Relaxed structures: AlIn2Ga3N6

A uniaxial stress strained AlIn2Ga3N6 along [100]. Positive strain is tensile. Indices refer to the conventional cell of the ordered crystal (Cm). On the hexagonal axes of the simpler crystal in which Ga, In and Al aren't told apart, [100] is of the type <10-10>. The atoms and the rest of the lattice relaxed, so that the only stress is the imposed one.

AlIn2Ga3N6 (Cm), +0.5% uniaxial strain along [100], relaxed in PBE (VASP):
{"group": "Cm", "cell": {"a": 5.782, "b": 9.953, "c": 5.401, "beta": 90.07}, "sites": [["Al", "2a", 0.0064, 0, 0.9965], ["Ga", "2a", 0.3307, 0, 0.5009], ["Ga", "4b", 0.4963, 0.1633, 0.9969], ["In", "4b", 0.3345, 0.3347, 0.4986], ["N", "2a", 0.0255, 0, 0.6472], ["N", "2a", 0.3231, 0, 0.1288], ["N", "4b", 0.3375, 0.3381, 0.0931], ["N", "4b", 0.4888, 0.1548, 0.6347]]}

AlIn2Ga3N6 (Cm), +1% uniaxial strain along [100], relaxed in PBE (VASP):
{"group": "Cm", "cell": {"a": 5.81, "b": 9.938, "c": 5.396, "beta": 90.07}, "sites": [["Al", "2a", 0.0065, 0, 0.9966], ["Ga", "2a", 0.3306, 0, 0.501], ["Ga", "4b", 0.4963, 0.1633, 0.9971], ["In", "4b", 0.3341, 0.3347, 0.499], ["N", "2a", 0.0262, 0, 0.6469], ["N", "2a", 0.3227, 0, 0.1286], ["N", "4b", 0.3371, 0.3382, 0.093], ["N", "4b", 0.4895, 0.1548, 0.6344]]}

AlIn2Ga3N6 (Cm), +1.5% uniaxial strain along [100], relaxed in PBE (VASP):
{"group": "Cm", "cell": {"a": 5.839, "b": 9.923, "c": 5.391, "beta": 90.06}, "sites": [["Al", "2a", 0.0066, 0, 0.9967], ["Ga", "2a", 0.3305, 0, 0.5011], ["Ga", "4b", 0.4963, 0.1633, 0.9972], ["In", "4b", 0.3337, 0.3348, 0.4995], ["N", "2a", 0.027, 0, 0.6466], ["N", "2a", 0.3223, 0, 0.1284], ["N", "4b", 0.3367, 0.3382, 0.0928], ["N", "4b", 0.4901, 0.1548, 0.6341]]}

AlIn2Ga3N6 (Cm), +1.5% uniaxial strain along [100], other dimensions held, relaxed in PBE (VASP):
{"group": "Cm", "cell": {"a": 5.839, "b": 9.969, "c": 5.406, "beta": 90.07}, "sites": [["Al", "2a", 0.0066, 0, 0.9965], ["Ga", "2a", 0.3305, 0, 0.5013], ["Ga", "4b", 0.4963, 0.1633, 0.997], ["In", "4b", 0.334, 0.3347, 0.4994], ["N", "2a", 0.0264, 0, 0.6467], ["N", "2a", 0.3226, 0, 0.1284], ["N", "4b", 0.3371, 0.3382, 0.093], ["N", "4b", 0.4896, 0.1548, 0.6341]]}
